Relaxed structures: CoAgCu

In CoAgCu, every Co atom was replaced by Ni, Ru, Rh or Ir. Each began in the structure of CoAgCu, and the atoms and the lattice relaxed within its symmetry.

IrAgCu (P3m1), held on the lattice of CoAgCu, relaxed in PBEsol:
{"group": "P3m1", "cell": {"a": 2.639, "c": 6.454}, "sites": [["Ag", "1c", "2/3", "1/3", 0.3211], ["Cu", "1b", "1/3", "2/3", 0.997], ["Ir", "1a", 0, 0, 0.6819]]}
